Relaxed structures: BiSbS3

In a sheet of BiSbS3, one Bi atom in 4 was replaced by Mg, Si or Ti. All runs used one cell of 20 atoms, in which the atoms and the in-plane lattice relaxed.

Mg substituting for Bi in a sheet of BiSbS3, 1 in 4, relaxed in PBE (GPAW):
20
Lattice="0 -7.9198 0 6.8223 3.9599 0 0 0 19.6444" pbc="T T F"
S 4.701 -3.96 6.545
S 1.104 -6.053 6.682
S 1.104 -1.867 6.682
S 4.587 0 6.743
Bi 2.282 -3.96 7.931
Sb 5.749 -1.97 7.97
Sb 5.749 1.97 7.97
Mg 2.292 0 8.102
S 3.328 -1.879 9.796
S 0.107 0 9.829
S 6.813 0 9.811
S 3.328 1.879 9.796
Sb 1.111 -5.959 11.566
Bi 4.543 -3.96 11.637
Sb 1.111 -1.96 11.566
Bi 4.514 0 11.626
S 2.175 -3.96 13.012
S 2.097 0 13.033
S 5.764 -2.015 13.072
S 5.764 2.015 13.072

Si substituting for Bi in a sheet of BiSbS3, 1 in 4, spin-polarized, relaxed in PBE (GPAW):
20
Lattice="0 -8.0042 0 7.0792 4.0021 0 0 0 19.6444" pbc="T T F"
S 1.285 -6.232 6.581
S 1.285 -1.772 6.581
S 4.426 0 6.609
Si 2.363 0 6.66
S 4.736 -4.002 6.78
Bi 2.396 -4.002 8.132
Sb 5.785 -2.099 8.244
Sb 5.785 2.099 8.244
S 6.875 -4.002 9.775
S 3.685 -2.081 9.806
S 3.685 2.081 9.806
S 7.043 0 9.924
Bi 4.767 -4.002 11.627
Bi 4.778 0 11.725
Sb 1.157 -5.96 11.771
Sb 1.157 -2.044 11.771
S 2.199 -4.002 13.096
S 6.09 -1.96 13.124
S 2.286 0 13.063
S 6.09 1.96 13.124

Ti substituting for Bi in a sheet of BiSbS3, 1 in 4, spin-polarized, relaxed in PBE (GPAW):
20
Lattice="0 -7.9444 0 6.8038 3.9722 0 0 0 19.6444" pbc="T T F"
S 4.644 -3.972 6.551
S 1.176 -6.176 6.746
S 1.176 -1.768 6.746
S 4.341 0 6.801
Bi 2.252 -3.972 7.946
Sb 5.693 -2.006 7.968
Sb 5.693 2.006 7.968
Ti 2.267 0 8.17
S 3.295 -1.809 9.701
S 0.198 0 9.693
S 3.295 1.809 9.701
S 0.008 -3.972 9.822
Sb 1.137 -5.982 11.603
Bi 4.55 -3.972 11.635
Sb 1.137 -1.963 11.603
Bi 4.524 0 11.594
S 2.236 -3.972 13.019
S 5.725 -2.049 13.059
S 2.161 0 13.059
S 5.725 2.049 13.059
